Relaxed structures: PbTiO3

In PbTiO3, every Ti atom was replaced by Zr or Hf. Each began in the structure of PbTiO3, and the atoms and the lattice relaxed within its symmetry.

PbTiO3 (P21/m), relaxed in r2SCAN (VASP):
{"group": "P2_1/m", "cell": {"a": 6.208, "b": 3.846, "c": 6.684, "beta": 106.23}, "sites": [["O", "2e", 0.1684, 0.75, 0.6313], ["O", "2e", 0.3249, 0.25, 0.3113], ["O", "2e", 0.4556, 0.25, 0.8802], ["Pb", "2e", 0.0734, 0.75, 0.2819], ["Ti", "2e", 0.4563, 0.75, 0.8095]]}

PbTiO3 (P21/m), relaxed in PBEsol (VASP):
{"group": "P2_1/m", "cell": {"a": 6.165, "b": 3.815, "c": 6.712, "beta": 106.05}, "sites": [["O", "2e", 0.1656, 0.75, 0.6312], ["O", "2e", 0.3261, 0.25, 0.3096], ["O", "2e", 0.4441, 0.25, 0.8811], ["Pb", "2e", 0.0693, 0.75, 0.2823], ["Ti", "2e", 0.4547, 0.75, 0.8105]]}

PbTiO3 (P21/m), relaxed in AM05 (SIESTA):
{"group": "P2_1/m", "cell": {"a": 6.209, "b": 3.846, "c": 7.012, "beta": 107.95}, "sites": [["O", "2e", 0.1691, 0.75, 0.6349], ["O", "2e", 0.3221, 0.25, 0.2904], ["O", "2e", 0.4409, 0.25, 0.8841], ["Pb", "2e", 0.0642, 0.75, 0.2887], ["Ti", "2e", 0.4586, 0.75, 0.8177]]}

PbZrO3 (P21/m), relaxed in r2SCAN (VASP):
{"group": "P2_1/m", "cell": {"a": 5.632, "b": 3.486, "c": 7.174, "beta": 96.3}, "sites": [["O", "2e", 0.0572, 0.25, 0.6243], ["O", "2e", 0.339, 0.75, 0.884], ["O", "2e", 0.4609, 0.75, 0.3622], ["Pb", "2e", 0.2588, 0.25, 0.0852], ["Zr", "2e", 0.2571, 0.75, 0.5838]]}

PbZrO3 (P21/m), relaxed in PBEsol (VASP):
{"group": "P2_1/m", "cell": {"a": 5.576, "b": 3.454, "c": 7.156, "beta": 96.24}, "sites": [["O", "2e", 0.0514, 0.25, 0.6266], ["O", "2e", 0.3353, 0.75, 0.8842], ["O", "2e", 0.4659, 0.75, 0.3626], ["Pb", "2e", 0.2568, 0.25, 0.0874], ["Zr", "2e", 0.257, 0.75, 0.5844]]}

PbZrO3 (P21/m), relaxed in AM05 (SIESTA):
{"group": "P2_1/m", "cell": {"a": 5.578, "b": 3.479, "c": 7.187, "beta": 95.13}, "sites": [["O", "2e", 0.0493, 0.25, 0.6251], ["O", "2e", 0.3274, 0.75, 0.8835], ["O", "2e", 0.4668, 0.75, 0.3639], ["Pb", "2e", 0.2573, 0.25, 0.0947], ["Zr", "2e", 0.255, 0.75, 0.5854]]}

PbHfO3 (P21/m), held on the lattice of PbTiO3, relaxed in r2SCAN (VASP):
{"group": "P2_1/m", "cell": {"a": 6.207, "b": 3.843, "c": 6.678, "beta": 105.97}, "sites": [["Hf", "2e", 0.4677, 0.75, 0.7875], ["O", "2e", 0.1583, 0.75, 0.6249], ["O", "2e", 0.3083, 0.25, 0.3622], ["O", "2e", 0.4687, 0.75, 0.1101], ["Pb", "2e", 0.0655, 0.75, 0.2779]]}

PbHfO3 (P21/m), held on the lattice of PbTiO3, relaxed in PBEsol (VASP):
{"group": "P2_1/m", "cell": {"a": 6.165, "b": 3.816, "c": 6.712, "beta": 106.07}, "sites": [["Hf", "2e", 0.4686, 0.75, 0.7882], ["O", "2e", 0.1577, 0.75, 0.6248], ["O", "2e", 0.3087, 0.25, 0.364], ["O", "2e", 0.4617, 0.75, 0.1073], ["Pb", "2e", 0.0653, 0.75, 0.278]]}
